Computed properties of Au5GaBi6 (I4/mmm)

This crystal was built from Tl5InBi6 (I4/mmm; itself made from TlBi by substitution) by replacing In by Ga, then replacing Tl by Au.

PBEsol: plane-wave DFT (VASP), gave the structure
PET-MAD-S 1.6: machine-learned potential, relaxed for itself

Computing times, on virtual CPUs of a shared server
Method | k-points | One run
PBEsol (VASP) | 5×5×5 | 2.2 min on 2 CPUs
PET-MAD-S 1.6 | n/a | under 1 s on 1 CPU
One run is the wall time to compute the 12-atom cell from scratch, at fixed geometry with those k-points, plus any analysis of its bands, orbitals and charges, which differs between methods.

A machine-learned potential finds that this structure, once disturbed, distorts and gains at least 96 meV per atom. The density of states is a broadened average over interpolated bands, and can be 20% or more from the value at the Fermi level itself.

The crystal is tetragonal (I4/mmm). Its primitive cell in fractional coordinates:
a, b, c = 5.222, 5.222, 10.853 Å; α, β, γ = 103.92°, 76.08°, 90°
Ga 0 0 0
Au 0.8365 0.1635 0.327
Au 0.3291 0.6709 0.3418
Au 0.5 0.5 0
Au 0.6709 0.3291 0.6582
Au 0.1635 0.8365 0.673
Bi 0.4147 0.0853 0.1707
Bi 0.9147 0.5853 0.1707
Bi 0.0853 0.4147 0.8293
Bi 0.25 0.25 0.5
Bi 0.5853 0.9147 0.8293
Bi 0.75 0.75 0.5

Method | Formation energy (eV/atom) | Volume per atom (Å³) | Density of states within 0.4 eV of E_F (states/eV per atom)
PBEsol | 0.075 | 23.19 | 0.45
PET-MAD-S 1.6 | 0.177 | 23.83 | n/a

It has no band gap in PBEsol, and the states at the Fermi level are mainly Bi p and Au d.

At 0 K, PET-MAD-S 1.6 finds a vibration that is very soft or unstable. In PBEsol it is unstable against its elements.